Relaxed structures: Sc6RhTe2

One point defect at a time was put into Sc6RhTe2: Rh-on-Sc antisite (14-fold site); Sc-on-Te antisite. The perfect cell has 27 atoms. Its lattice was held, and the atoms relaxed.

Sc6RhTe2 (P31m), relaxed in r2SCAN:
{"group": "P31m", "cell": {"a": 7.768, "c": 3.796}, "sites": [["Rh", "1a", 0, 0, 0.0001], ["Sc", "3c", 0, 0.3907, 0.0001], ["Sc", "3c", 0, 0.759, 0.4999], ["Te", "2b", "1/3", "2/3", 0.5001]]}

Sc6RhTe2 (P31m), relaxed in PBEsol:
{"group": "P31m", "cell": {"a": 7.698, "c": 3.729}, "sites": [["Rh", "1a", 0, 0, 0.9999], ["Sc", "3c", 0, 0.243, 0.5001], ["Sc", "3c", 0, 0.6075, 0], ["Te", "2b", "1/3", "2/3", 0.4999]]}

A neutral Rh-on-Sc antisite (14-fold site) in Sc6RhTe2 (P31m), 27-atom cell, relaxed in r2SCAN:
27
Lattice="3.8842 -6.7276 -3.7962 -7.7684 0 -3.7962 3.8842 6.7276 -3.7962" pbc="T T T"
Sc -0.88 -1.541 -9.606
Sc 1.77 -0.012 -9.606
Rh -1.009 1.742 -9.045
Sc 1.503 -2.609 -7.674
Sc -2.788 0.159 -7.67
Sc 1.251 2.491 -7.67
Sc -2.275 3.934 -7.696
Sc -2.522 -4.122 -7.598
Sc 4.826 0.12 -7.598
Rh 0.138 -0.244 -7.493
Te -0.063 -4.494 -5.71
Te -3.853 -2.201 -5.732
Te 3.918 -2.196 -5.71
Sc -0.943 -1.644 -5.66
Sc 1.89 -0.008 -5.66
Te -3.926 2.244 -5.702
Te 3.828 2.233 -5.732
Te 0.015 4.519 -5.702
Sc -0.937 1.617 -5.596
Rh 3.737 -6.479 -3.851
Rh 0.042 -0.078 -3.83
Sc -3.084 -0.002 -3.808
Sc 1.539 2.666 -3.808
Sc 1.639 -2.845 -3.647
Sc -0.951 1.641 -2.089
Sc -0.885 -1.614 -1.871
Sc 1.835 -0.043 -1.871

A neutral Rh-on-Sc antisite (14-fold site) in Sc6RhTe2 (P31m), 27-atom cell, relaxed in PBEsol:
27
Lattice="3.8488 -6.6663 -3.7294 -7.6975 0 -3.7294 3.8488 6.6663 -3.7294" pbc="T T T"
Sc -0.878 -1.544 -9.397
Sc 1.771 -0.015 -9.397
Rh -1.006 1.736 -9.045
Sc 1.498 -2.6 -7.503
Sc -2.79 0.159 -7.548
Sc 1.253 2.493 -7.548
Sc -2.27 3.926 -7.54
Sc -2.507 -4.097 -7.435
Rh 0.09 -0.163 -7.351
Sc 4.797 0.12 -7.435
Te -0.061 -4.465 -5.601
Te -3.839 -2.198 -5.628
Te 3.892 -2.183 -5.601
Sc -0.943 -1.649 -5.566
Sc 1.894 -0.01 -5.566
Te -3.889 2.234 -5.589
Te 3.818 2.223 -5.628
Te 0.005 4.482 -5.589
Sc -0.939 1.621 -5.489
Rh 3.762 -6.522 -3.801
Rh 0.033 -0.063 -3.76
Sc -3.062 -0.007 -3.734
Sc 1.532 2.646 -3.734
Sc 1.616 -2.805 -3.637
Sc -0.952 1.643 -2.034
Sc -0.894 -1.624 -1.854
Sc 1.848 -0.041 -1.854

A neutral Sc-on-Te antisite in Sc6RhTe2 (P31m), 27-atom cell, relaxed in r2SCAN:
{"group": "R3", "cell": {"a": 13.455, "c": 11.388}, "sites": [["Rh", "9b", 0.0353, 0.3516, 0.6657], ["Sc", "3a", 0, 0, 0.5051], ["Sc", "9b", 0.0649, 0.8597, 0.3375], ["Sc", "9b", 0.0668, 0.8763, 0.0049], ["Sc", "9b", 0.0789, 0.8583, 0.6586], ["Sc", "9b", 0.157, 0.4087, 0.1665], ["Sc", "9b", 0.1585, 0.4163, 0.8579], ["Sc", "9b", 0.1619, 0.4161, 0.4756], ["Te", "3a", 0, 0, 0.1818], ["Te", "3a", 0, 0, 0.8136], ["Te", "9b", 0.0081, 0.6723, 0.8332]]}

A neutral Sc-on-Te antisite in Sc6RhTe2 (P31m), 27-atom cell, relaxed in PBEsol:
{"group": "R3", "cell": {"a": 13.333, "c": 11.188}, "sites": [["Rh", "9b", 0.0287, 0.3476, 0.3326], ["Sc", "3a", 0, 0, 0.1722], ["Sc", "9b", 0.0661, 0.861, 0.0035], ["Sc", "9b", 0.0664, 0.8749, 0.6695], ["Sc", "9b", 0.078, 0.8595, 0.3277], ["Sc", "9b", 0.1581, 0.4094, 0.8332], ["Sc", "9b", 0.1606, 0.4166, 0.5213], ["Sc", "9b", 0.1636, 0.4163, 0.1457], ["Te", "3a", 0, 0, 0.4812], ["Te", "3a", 0, 0, 0.8471], ["Te", "9b", 0.0065, 0.6704, 0.4997]]}
